Cubic MgLuLi2 from first principles

MgLuLi2 was derived from MgLuZn2 (Fm-3m) by replacing Zn by Li.

Method
VASP relaxed the cell in PBE, with PBE PAW potentials (Li_sv, Mg, Lu_3), a 520 eV cutoff, Gaussian smearing of 0.1 eV. A copy was also relaxed with the machine-learned potential MACE-MPA-0, r2SCAN (VASP) and PBEsol (GPAW).

Computing times, on virtual CPUs of a shared server
Method | k-points | One run
PBE (VASP) | 10×10×10 | not given
PBEsol (GPAW) | 10×10×10 | 78 s on 2 CPUs
r2SCAN (VASP) | 10×10×10 | not given
MACE-MPA-0 | n/a | under 1 s on 1 CPU
One run is the wall time to compute the 4-atom cell from scratch, at fixed geometry with those k-points, plus any analysis of its bands, orbitals and charges, which differs between methods.

The density of states is a broadened average over interpolated bands, and can be 20% or more from the value at the Fermi level itself. PBE: This metal's shear constants change too much with the k-mesh or smearing to give. The Fermi velocity is from interpolated bands, which at times puts it 10 to 20% too low.

Structure
The crystal is cubic (Fm-3m). Its primitive cell in extended XYZ format, in Å:
4
Lattice="0 3.5239 3.5239 3.5239 0 3.5239 3.5239 3.5239 0" pbc="T T T"
Mg 3.524 3.524 3.524
Li 5.286 5.286 5.286
Li 1.762 1.762 1.762
Lu 0 0 0

Properties
Property | Method and value
Formation energy (eV/atom) | PBE gives 0.097, MACE-MPA-0 gives 0.073, r2SCAN gives 0.105, PBEsol gives 0.126
Volume per atom (Å³) | PBE gives 21.88, MACE-MPA-0 gives 22.25, r2SCAN gives 21.85, PBEsol gives 21.31
Bulk modulus (GPa) | PBE gives 31, MACE-MPA-0 gives 32
Density of states at E_F (states/eV per atom) | PBE gives 1.13, r2SCAN gives 1.02, PBEsol gives 1.13
Highest phonon at Γ (cm⁻¹) | PBE gives 320, MACE-MPA-0 gives 293
Mean Fermi velocity (10⁵ m/s) | PBE gives 3.0, r2SCAN gives 3.3, PBEsol gives 3.0

It has no band gap in PBE.

Stability
At 0 K, PBE finds no imaginary vibration at the zone centre. In PBE it is unstable against its elements.